Computed properties of W2MoCrN4 (P-62m)

W2MoCrN4 was built from W2MoCrN4 (P-6m2; itself made from MoN by substitution) by rearranging the Cr and Mo atoms into a pattern of space group P-62m.

Our DFT code relaxed the cell in r2SCAN, with our DFT code's soft PAW datasets, plane waves to 500 eV, Gaussian smearing of 0.1 eV. That geometry also served for BEEF-vdW (VASP). A copy was also relaxed with PBEsol (our DFT code) and the machine-learned potential PET-OMat-S.

Computing times, on virtual CPUs of a shared AMD EPYC server
Method | k-points | One run
r2SCAN (our DFT code) | 8×8×3 | 1.9 min on 2 CPUs
r2SCAN (VASP) | 8×8×3 | not given
PBEsol (our DFT code) | 8×8×3 | 3.3 min on 2 CPUs
BEEF-vdW (VASP) | 8×8×3 | not given
r2SCAN (our DFT code, second run) | 8×8×3 | 2.5 min on 1 CPU
HSE06 (VASP) | 5×5×2 | not given
PET-OMat-S | n/a | under 1 s on 1 CPU
PBEsol+DMFT (w2dynamics) | 8×8×4 | not given
One run is the wall time to compute the 24-atom cell from scratch, at fixed geometry with those k-points, plus any analysis of its bands, orbitals and charges, which differs between methods. DMFT's k-points and times are for primitive cells, which can have fewer atoms, and one run covers its bands and all the iterations of its loop.

r2SCAN tends to overstate a metal's moments. BEEF-vdW is a GGA with nonlocal correlation for dispersion forces, fitted with surface chemistry in mind. The density of states is a broadened average over interpolated bands, and can be 20% or more from the value at the Fermi level itself. The spins were started parallel, and another order may lie lower.

Property | Method and value
Formation energy (eV/atom) | PBEsol gives −0.487, PET-OMat-S gives −0.368
Spin moment per atom (μB) | PBEsol gives 0.01, BEEF-vdW gives 0.12
Volume per atom (Å³) | PBEsol gives 9.43, PET-OMat-S gives 9.70
Bulk modulus (GPa) | PET-OMat-S gives 353
Density of states within 0.4 eV of E_F (states/eV per atom) | PBEsol gives 0.52, BEEF-vdW gives 0.51

The hybrid HSE06 in our DFT code has no result, as its electronic state failed the program's own checks. Dynamical mean-field theory (PBEsol+DMFT in w2dynamics; U = 5.7 eV and J = 0.7 eV on Cr d; U = 3.7 eV and J = 0.53 eV on Mo d; a static U of 6 eV on N p) describes the paramagnet at 600 K. Such results depend on U and J, and some true Mott insulators stay metals. The paramagnet is a Fermi liquid. It has a mass enhancement of 1.5 and unscreened d moments of up to 0.9 μB.

At 0 K, PET-OMat-S finds no imaginary vibration at the zone centre.

data_W2MoCrN4
_symmetry_space_group_name_H-M 'P-62m'
_symmetry_Int_Tables_number 189
_cell_length_a 4.871
_cell_length_b 4.871
_cell_length_c 11.302
_cell_angle_alpha 90
_cell_angle_beta 90
_cell_angle_gamma 120
loop_
_atom_site_label
_atom_site_fract_x
_atom_site_fract_y
_atom_site_fract_z
N1 0 0.328 0.1212
N2 0 0.6593 0.3813
Cr1 0.3333 0.6667 0.5
Mo1 0 0 0.5
Mo2 0.3333 0.6667 0
Cr2 0 0 0
W1 0.3333 0.6667 0.2537
W2 0 0 0.249